ZrRuPdGa (I-4m2)

The starting structure is a calculated one from the Alexandria database (agm005182181).

The geometry is from r2SCAN (our DFT code, 500 eV cutoff) under symmetry constraints. Values from the hybrid HSE06 (our DFT code) follow a separate relaxation.

Computing times, on virtual CPUs of a shared AMD EPYC server
Method | k-points | One run
r2SCAN (our DFT code) | 11×11×11 | 61 s on 1 CPU
rSCAN (VASP) | 11×11×11 | not given
TM (VASP) | 11×11×11 | not given
HSE06 (our DFT code) | 9×9×9 | 57 s on 4 CPUs
PBEsol+DMFT (w2dynamics) | 16×16×16 | not given
One run is the wall time to compute the 4-atom cell from scratch, at fixed geometry with those k-points, plus any analysis of its bands, orbitals and charges, which differs between methods. DMFT's k-points and times are for primitive cells, which can have fewer atoms, and one run covers its bands and all the iterations of its loop.

The plasma energy is the unscreened one, from the bands' slopes on the Fermi surface, which was sampled on a fine grid of its own, and not on the k-mesh. It is not the plasmon's energy, which is shifted by transitions between bands. Among metals that have been measured, Drude fits to optical data mostly come within 10% of such values for simple and noble metals. They are up to about 40% lower for transition metals and their compounds, and lower still for strongly correlated ones. The mean over directions is a root mean square, and can be far from the value in any one direction: here the values in the basal plane and along c differ by a factor of up to 4.5. The resistivity is only the part that phonons cause in a perfect, ordered crystal, by the Boltzmann equation with harmonic phonons and no thermal expansion. In tests, half of 74 compounds measured 1.1 to 2 times r2SCAN's value, or 1.2 to 2.1 times PBEsol's, in part from their defects. A quarter measured more, carbides often several times as much, and a few about a third less than was computed. The mean over directions is the inverse of the mean conductivity, and is near a polycrystal's value. HSE06 tends to make a metal's bands too wide and its moments too large, so a GGA is often nearer to measurement.

The crystal is tetragonal (I-4m2). Its primitive cell in extended XYZ format, in Å:
4
Lattice="-2.1199 2.1199 3.5209 2.1199 -2.1199 3.5209 2.1199 2.1199 -3.5209" pbc="T T T"
Ga 0 0 3.521
Zr 0 0 0
Ru 2.12 0 1.76
Pd 0 2.12 1.76

Property | r2SCAN | HSE06
Formation energy (eV/atom) | −0.675 | −0.814
Volume per atom (Å³) | 15.82 | 15.72
Resistivity from phonons at 300 K (mean over directions), in μΩ cm | 19.0 | n/a
Drude plasma energy (mean over directions), in eV | 4.65 | n/a

It has no band gap in r2SCAN. It has none in HSE06 either. Dynamical mean-field theory (PBEsol+DMFT in w2dynamics; U = 5.1 eV and J = 0.7 eV on Pd d; U = 4.7 eV and J = 0.62 eV on Ru d) describes the paramagnet at 600 K. Such results depend on U and J. The paramagnet is a Fermi liquid. It has a mass enhancement of 1.1 and no large unscreened d moment.

At 0 K, r2SCAN finds no imaginary vibration in a supercell of 256 atoms.